Relaxed structures: CaLaPt2Ni6B2

Biaxial strain was applied to CaLaPt2Ni6B2 in the (0001) plane. Positive strain is tensile. Indices refer to the conventional cell of the ordered crystal (P6/mmm). The atoms and the rest of the lattice relaxed, so that the only stress is the imposed one.

CaLaPt2Ni6B2 (P6/mmm), relaxed in PBEsol (VASP):
{"group": "P6/mmm", "cell": {"a": 5.118, "c": 6.997}, "sites": [["B", "2c", "1/3", "2/3", 0], ["Ca", "1a", 0, 0, 0], ["La", "1b", 0, 0, 0.5], ["Ni", "6i", 0, 0.5, 0.1921], ["Pt", "2d", "1/3", "2/3", 0.5]]}

CaLaPt2Ni6B2 (P6/mmm), relaxed in WC (GPAW):
{"group": "P6/mmm", "cell": {"a": 5.131, "c": 7.013}, "sites": [["B", "2c", "1/3", "2/3", 0], ["Ca", "1a", 0, 0, 0], ["La", "1b", 0, 0, 0.5], ["Ni", "6i", 0, 0.5, 0.1918], ["Pt", "2d", "1/3", "2/3", 0.5]]}

CaLaPt2Ni6B2 (P6/mmm), -2% biaxial strain in the (0001) plane, relaxed in r2SCAN (VASP):
{"group": "P6/mmm", "cell": {"a": 5.053, "c": 7.127}, "sites": [["B", "2c", "1/3", "2/3", 0], ["Ca", "1a", 0, 0, 0], ["La", "1b", 0, 0, 0.5], ["Ni", "6i", 0, 0.5, 0.1919], ["Pt", "2d", "1/3", "2/3", 0.5]]}

CaLaPt2Ni6B2 (P6/mmm), -2% biaxial strain in the (0001) plane, relaxed in PBEsol (VASP):
{"group": "P6/mmm", "cell": {"a": 5.016, "c": 7.095}, "sites": [["B", "2c", "1/3", "2/3", 0], ["Ca", "1a", 0, 0, 0], ["La", "1b", 0, 0, 0.5], ["Ni", "6i", 0, 0.5, 0.1935], ["Pt", "2d", "1/3", "2/3", 0.5]]}

CaLaPt2Ni6B2 (P6/mmm), -2% biaxial strain in the (0001) plane, relaxed in WC (GPAW):
{"group": "P6/mmm", "cell": {"a": 5.029, "c": 7.112}, "sites": [["B", "2c", "1/3", "2/3", 0], ["Ca", "1a", 0, 0, 0], ["La", "1b", 0, 0, 0.5], ["Ni", "6i", 0, 0.5, 0.1931], ["Pt", "2d", "1/3", "2/3", 0.5]]}

CaLaPt2Ni6B2 (P6/mmm), -1% biaxial strain in the (0001) plane, relaxed in r2SCAN (VASP):
{"group": "P6/mmm", "cell": {"a": 5.105, "c": 7.078}, "sites": [["B", "2c", "1/3", "2/3", 0], ["Ca", "1a", 0, 0, 0], ["La", "1b", 0, 0, 0.5], ["Ni", "6i", 0, 0.5, 0.1912], ["Pt", "2d", "1/3", "2/3", 0.5]]}

CaLaPt2Ni6B2 (P6/mmm), -1% biaxial strain in the (0001) plane, relaxed in PBEsol (VASP):
{"group": "P6/mmm", "cell": {"a": 5.067, "c": 7.045}, "sites": [["B", "2c", "1/3", "2/3", 0], ["Ca", "1a", 0, 0, 0], ["La", "1b", 0, 0, 0.5], ["Ni", "6i", 0, 0.5, 0.1928], ["Pt", "2d", "1/3", "2/3", 0.5]]}

CaLaPt2Ni6B2 (P6/mmm), -1% biaxial strain in the (0001) plane, relaxed in WC (GPAW):
{"group": "P6/mmm", "cell": {"a": 5.08, "c": 7.062}, "sites": [["B", "2c", "1/3", "2/3", 0], ["Ca", "1a", 0, 0, 0], ["La", "1b", 0, 0, 0.5], ["Ni", "6i", 0, 0.5, 0.1924], ["Pt", "2d", "1/3", "2/3", 0.5]]}

CaLaPt2Ni6B2 (P6/mmm), +1% biaxial strain in the (0001) plane, relaxed in r2SCAN (VASP):
{"group": "P6/mmm", "cell": {"a": 5.208, "c": 6.985}, "sites": [["B", "2c", "1/3", "2/3", 0], ["Ca", "1a", 0, 0, 0], ["La", "1b", 0, 0, 0.5], ["Ni", "6i", 0, 0.5, 0.1901], ["Pt", "2d", "1/3", "2/3", 0.5]]}

CaLaPt2Ni6B2 (P6/mmm), +1% biaxial strain in the (0001) plane, relaxed in PBEsol (VASP):
{"group": "P6/mmm", "cell": {"a": 5.169, "c": 6.95}, "sites": [["B", "2c", "1/3", "2/3", 0], ["Ca", "1a", 0, 0, 0], ["La", "1b", 0, 0, 0.5], ["Ni", "6i", 0, 0.5, 0.1915], ["Pt", "2d", "1/3", "2/3", 0.5]]}

CaLaPt2Ni6B2 (P6/mmm), +1% biaxial strain in the (0001) plane, relaxed in WC (GPAW):
{"group": "P6/mmm", "cell": {"a": 5.183, "c": 6.966}, "sites": [["B", "2c", "1/3", "2/3", 0], ["Ca", "1a", 0, 0, 0], ["La", "1b", 0, 0, 0.5], ["Ni", "6i", 0, 0.5, 0.1912], ["Pt", "2d", "1/3", "2/3", 0.5]]}

CaLaPt2Ni6B2 (P6/mmm), +2% biaxial strain in the (0001) plane, relaxed in r2SCAN (VASP):
{"group": "P6/mmm", "cell": {"a": 5.259, "c": 6.941}, "sites": [["B", "2c", "1/3", "2/3", 0], ["Ca", "1a", 0, 0, 0], ["La", "1b", 0, 0, 0.5], ["Ni", "6i", 0, 0.5, 0.1896], ["Pt", "2d", "1/3", "2/3", 0.5]]}

CaLaPt2Ni6B2 (P6/mmm), +2% biaxial strain in the (0001) plane, relaxed in PBEsol (VASP):
{"group": "P6/mmm", "cell": {"a": 5.221, "c": 6.906}, "sites": [["B", "2c", "1/3", "2/3", 0], ["Ca", "1a", 0, 0, 0], ["La", "1b", 0, 0, 0.5], ["Ni", "6i", 0, 0.5, 0.1909], ["Pt", "2d", "1/3", "2/3", 0.5]]}

CaLaPt2Ni6B2 (P6/mmm), +2% biaxial strain in the (0001) plane, relaxed in WC (GPAW):
{"group": "P6/mmm", "cell": {"a": 5.234, "c": 6.921}, "sites": [["B", "2c", "1/3", "2/3", 0], ["Ca", "1a", 0, 0, 0], ["La", "1b", 0, 0, 0.5], ["Ni", "6i", 0, 0.5, 0.1906], ["Pt", "2d", "1/3", "2/3", 0.5]]}

CaLaPt2Ni6B2 (P6/mmm), +2% biaxial strain in the (0001) plane, other dimensions held, relaxed in r2SCAN (VASP):
{"group": "P6/mmm", "cell": {"a": 5.259, "c": 7.031}, "sites": [["B", "2c", "1/3", "2/3", 0], ["Ca", "1a", 0, 0, 0], ["La", "1b", 0, 0, 0.5], ["Ni", "6i", 0, 0.5, 0.1892], ["Pt", "2d", "1/3", "2/3", 0.5]]}

CaLaPt2Ni6B2 (P6/mmm), +2% biaxial strain in the (0001) plane, other dimensions held, relaxed in PBEsol (VASP):
{"group": "P6/mmm", "cell": {"a": 5.221, "c": 6.997}, "sites": [["B", "2c", "1/3", "2/3", 0], ["Ca", "1a", 0, 0, 0], ["La", "1b", 0, 0, 0.5], ["Ni", "6i", 0, 0.5, 0.1907], ["Pt", "2d", "1/3", "2/3", 0.5]]}

CaLaPt2Ni6B2 (P6/mmm), +2% biaxial strain in the (0001) plane, other dimensions held, relaxed in WC (GPAW):
{"group": "P6/mmm", "cell": {"a": 5.234, "c": 7.013}, "sites": [["B", "2c", "1/3", "2/3", 0], ["Ca", "1a", 0, 0, 0], ["La", "1b", 0, 0, 0.5], ["Ni", "6i", 0, 0.5, 0.1903], ["Pt", "2d", "1/3", "2/3", 0.5]]}
